Tetragonal W4SiC from first principles

This crystal was built from W2C (Pbcn) by making a 1 + 1 superlattice of C and B (100) planes, then replacing B by Si.

Method
r2SCAN: meta-GGA DFT (VASP), gave the structure
PBEsol: plane-wave DFT (VASP), relaxed for itself
PET-MAD-S 1.6: machine-learned potential, relaxed for itself

Computing times, on virtual CPUs of a shared Intel Xeon server
Method | k-points | One run
r2SCAN (VASP) | 7×7×6 | not given
r2SCAN (GPAW) | 7×7×6 | 3.1 min on 8 CPUs
PBEsol (VASP) | 7×7×6 | not given
r2SCAN-L (VASP) | 7×7×6 | not given
PET-MAD-S 1.6 | n/a | under 1 s on 1 CPU
One run is the wall time to compute the 12-atom cell from scratch, at fixed geometry with those k-points, plus any analysis of its bands, orbitals and charges, which differs between methods.

The cell's proportions changed by 29% as it relaxed. The formation energy's elemental references include diamond-cubic C. The density of states is a broadened average over interpolated bands, and can be 20% or more from the value at the Fermi level itself.

Structure
Tetragonal, P4/mcc (No. 124), with a = 5.608 Å, c = 5.036 Å
Si 2a (0, 0, 1/4)
C 2c (1/2, 1/2, 1/4)
W 8m (0.189, 0.348, 0)

Stability
At 0 K, PET-MAD-S 1.6 finds no imaginary vibration in a supercell of 24 atoms. In r2SCAN it is unstable against its elements.

Properties
Method | Formation energy (eV/atom) | Volume per atom (Å³) | Bulk modulus (GPa) | Density of states within 0.4 eV of E_F (states/eV per atom)
r2SCAN | 0.141 | 13.20 | n/a | 0.50
PBEsol | 0.068 | 13.05 | n/a | 0.53
PET-MAD-S 1.6 | 0.115 | 13.20 | 278 | n/a

It has no band gap in r2SCAN, and the states at the Fermi level are mainly W d.